Relaxed structures: Mg2SeTe

In Mg2SeTe, every Mg atom was replaced by Be, Cd or Hg. Each began in the structure of Mg2SeTe, and the atoms and the lattice relaxed within its symmetry.

Be2SeTe (I-42d), relaxed in LDA (Quantum ESPRESSO):
{"group": "I-42d", "cell": {"a": 5.324, "c": 10.637}, "sites": [["Be", "8d", 0.2214, 0.75, 0.625], ["Se", "4b", 0, 0, 0.5], ["Te", "4a", 0, 0, 0]]}

Be2SeTe (I-42d), relaxed in SCAN+rVV10 (VASP):
{"group": "I-42d", "cell": {"a": 5.392, "c": 10.767}, "sites": [["Be", "8d", 0.2218, 0.75, 0.625], ["Se", "4b", 0, 0, 0.5], ["Te", "4a", 0, 0, 0]]}

Cd2SeTe (I-42d), relaxed in LDA (Quantum ESPRESSO):
{"group": "I-42d", "cell": {"a": 6.219, "c": 12.425}, "sites": [["Cd", "8d", 0.2279, 0.75, 0.625], ["Se", "4b", 0, 0, 0.5], ["Te", "4a", 0, 0, 0]]}

Cd2SeTe (I-42d), relaxed in SCAN+rVV10 (VASP):
{"group": "I-42d", "cell": {"a": 6.282, "c": 12.677}, "sites": [["Cd", "8d", 0.2297, 0.75, 0.625], ["Se", "4b", 0, 0, 0.5], ["Te", "4a", 0, 0, 0]]}

Hg2SeTe (I-42d), relaxed in LDA (Quantum ESPRESSO):
{"group": "I-42d", "cell": {"a": 6.263, "c": 12.512}, "sites": [["Hg", "8d", 0.2294, 0.75, 0.625], ["Se", "4b", 0, 0, 0.5], ["Te", "4a", 0, 0, 0]]}

Hg2SeTe (I-42d), relaxed in SCAN+rVV10 (VASP):
{"group": "I-42d", "cell": {"a": 6.301, "c": 12.591}, "sites": [["Hg", "8d", 0.2352, 0.75, 0.625], ["Se", "4b", 0, 0, 0.5], ["Te", "4a", 0, 0, 0]]}
